Orthorhombic In6AlGaAs8 from first principles

This crystal was derived from In3GaSb4 (I-42m) by replacing 50% of the Ga by Al in an ordered pattern, then replacing Sb by As.

How was it computed?
The geometry is from r2SCAN (VASP, 450 eV cutoff) under symmetry constraints. Single-point runs followed with the hybrid HSE06 (VASP). Values from PBEsol (VASP) follow a separate relaxation.

Computing times, on virtual CPUs of a shared Intel Xeon server
Method | k-points | One run
r2SCAN (VASP) | 4×4×3 | not given
r2SCAN (GPAW) | 4×4×3 | 4.2 min on 8 CPUs
PBEsol (VASP) | 4×4×3 | not given
TPSS (VASP) | 4×4×3 | not given
TASK (GPAW) | 4×4×3 | 7.1 min on 2 CPUs
HSE06 (VASP) | 2×2×2 | not given
B1WC (VASP) | 2×2×2 | not given
One run is the wall time to compute the 16-atom cell from scratch, at fixed geometry with those k-points, plus any analysis of its bands, orbitals and charges, which differs between methods.

Where are the atoms?
Orthorhombic, Amm2 (No. 38), with a = 8.488 Å, b = 8.484 Å, c = 11.967 Å
Al 2a (0, 0, 0.4999)
Ga 2b (1/2, 0, 0.0003)
In 2a (0, 0, 0.9998), 2b (1/2, 0, 1/2), 8f (0.250, 0.250, 1/4)
As 4c (0.237, 0, 0.6194), 4c (0.263, 0, 0.1201), 4d (0, 0.237, 0.3802), 4e (1/2, 0.263, 0.3802)

Al has 4 As at 2.47 Å; In has 4 As at 2.63 to 2.65 Å; Ga has 4 As at 2.47 Å.

What is known of its stability?
At 0 K, the machine-learned potential MACE-MPA-0 finds no imaginary vibration at the zone centre.

What does the calculation predict?
Band gap (eV): r2SCAN gives 0.42, HSE06 gives 0.76, PBEsol gives 0.00
Formation energy (eV/atom): r2SCAN gives −0.424, PBEsol gives −0.233
Volume per atom (Å³): r2SCAN gives 26.93, PBEsol gives 26.77
Harmonic-mean electron mass (m_e): r2SCAN gives 0.029
Harmonic-mean hole mass (m_e): r2SCAN gives 0.08

In r2SCAN the gap is direct; the valence edge is mainly As p; the conduction edge is mainly As s and In s. TASK in the program GPAW disagrees on the band gap, giving 1.01 eV.